Computed properties of Li2TiSe3 (Imm2)

Li2TiSe3 was derived from Ag2SnSe3 (Imm2) by replacing Sn by Ti, then replacing Ag by Li.

Method
Our DFT code relaxed the cell in r2SCAN, with our DFT code's soft PAW datasets, plane waves to 500 eV, Gaussian smearing of 0.02 eV. That geometry also served for the hybrid HSE06 (our DFT code) and the hybrid PBE0+SOC (our DFT code). A copy was also relaxed with PBEsol (our DFT code).

Computing times, on virtual CPUs of a shared AMD EPYC server
Method | k-points | One run
r2SCAN (our DFT code) | 6×6×6 | 58 s on 1 CPU
PBEsol (our DFT code) | 6×6×6 | 31 s on 1 CPU
MS2 (VASP) | 6×6×6 | not given
mTASK (VASP) | 6×6×6 | not given
HSE06 (our DFT code) | 3×3×3 | 39 s on 1 CPU
PBE0+SOC (our DFT code) | 3×3×3 | 2.8 min on 2 CPUs
PBEsol+DMFT (w2dynamics) | 8×8×8 | not given
One run is the wall time to compute the 6-atom cell from scratch, at fixed geometry with those k-points, plus any analysis of its bands, orbitals and charges, which differs between methods. DMFT's k-points and times are for primitive cells, which can have fewer atoms, and one run covers its bands and all the iterations of its loop.

PBE0 is a global hybrid on PBE. PBE0 typically makes a semiconductor's gap 0.5 eV too wide.

Structure
data_Li2TiSe3
_symmetry_space_group_name_H-M 'Imm2'
_symmetry_Int_Tables_number 44
_cell_length_a 4.083
_cell_length_b 12.119
_cell_length_c 5.956
_cell_angle_alpha 90
_cell_angle_beta 90
_cell_angle_gamma 90
loop_
_atom_site_label
_atom_site_fract_x
_atom_site_fract_y
_atom_site_fract_z
Se1 0 0.5 0.2864
Se2 0 0.1573 0.2476
Li1 0 0.3322 0.003
Ti1 0 0 0.0228

Li has 4 Se at 2.55 to 2.64 Å; Ti has 4 Se at 2.33 to 2.48 Å.

Properties
Property | Method and value
Band gap (eV) | r2SCAN gives 1.83, HSE06 gives 2.47, PBEsol gives 1.58, PBE0+SOC gives 3.09
Formation energy (eV/atom) | r2SCAN gives −1.289, PBEsol gives −1.062
Volume per atom (Å³) | r2SCAN gives 24.56, PBEsol gives 23.94
Mean static permittivity | r2SCAN gives 8.1, PBEsol gives 8.7
Bulk modulus (GPa) | PBEsol gives 29
Long-wavelength refractive index | r2SCAN gives 2.26, PBEsol gives 2.39
Shear modulus (GPa) | PBEsol gives 7
Debye temperature from elasticity (K) | PBEsol gives 167
Highest TO phonon at Γ (cm⁻¹) | r2SCAN gives 376, PBEsol gives 372

In r2SCAN the gap is indirect; the valence edge is mainly Se p; the conduction edge is mainly Ti d. Dynamical mean-field theory (PBEsol+DMFT in w2dynamics; U = 3.7 eV and J = 0.57 eV on Ti d; a static U of 3 eV on Se p) describes the paramagnet at 600 K. Such results depend on U and J, and a gap is typically 0.6 eV off. The paramagnet is an insulator, whose states are 7% Ti d just below the gap and 82% just above. It has a gap of about 1.7 eV and no large unscreened d moment.

Stability
At 0 K, r2SCAN finds no imaginary vibration at the zone centre.